Tetragonal Mn2NiCuSb2 from first principles

Mn2NiCuSb2 was modelled from Mn2CoCuSb2 (P-4m2; itself made from CuMnSb by substitution) by replacing Co by Ni.

How was it computed?
The geometry is from PBEsol (VASP, 500 eV cutoff) under symmetry constraints. Single-point runs followed with SCAN (VASP). Values from the machine-learned potential SevenNet-0 follow a separate relaxation.

Computing times, on virtual CPUs of a shared server
Method | k-points | One run
PBEsol (VASP) | 9×9×6 | 1.8 min on 4 CPUs
SCAN (VASP) | 9×9×6 | 7.3 min on 6 CPUs
SevenNet-0 | n/a | under 1 s on 1 CPU
One run is the wall time to compute the 6-atom cell from scratch, at fixed geometry with those k-points, plus any analysis of its bands, orbitals and charges, which differs between methods.

The density of states is a broadened average over interpolated bands, and can be 20% or more from the value at the Fermi level itself. The formation energy's elemental references include antiferromagnetic fcc Mn. The spins were started parallel, and another order may lie lower.

Where are the atoms?
The crystal is tetragonal (P-4m2). Its primitive cell in fractional coordinates:
a, b, c = 4.165, 4.165, 5.945 Å; α, β, γ = 90°, 90°, 90°
Mn 0 0.5 0.2429
Mn 0.5 0 0.7571
Ni 0.5 0.5 0
Cu 0 0 0.5
Sb 0 0.5 0.7565
Sb 0.5 0 0.2435

What is known of its stability?
At 0 K, SevenNet-0 finds no imaginary vibration in a supercell of 48 atoms.

What does the calculation predict?
Property | PBEsol | SevenNet-0 | SCAN
Formation energy (eV/atom) | −0.016 | −0.058 | n/a
Spin moment per atom (μB) | 1.42 | n/a | 1.49
Volume per atom (Å³) | 17.19 | 18.16 | n/a
Bulk modulus (GPa) | n/a | 89 | n/a
Density of states within 0.4 eV of E_F (states/eV per atom) | 0.39 | n/a | 0.23

It has no band gap in PBEsol.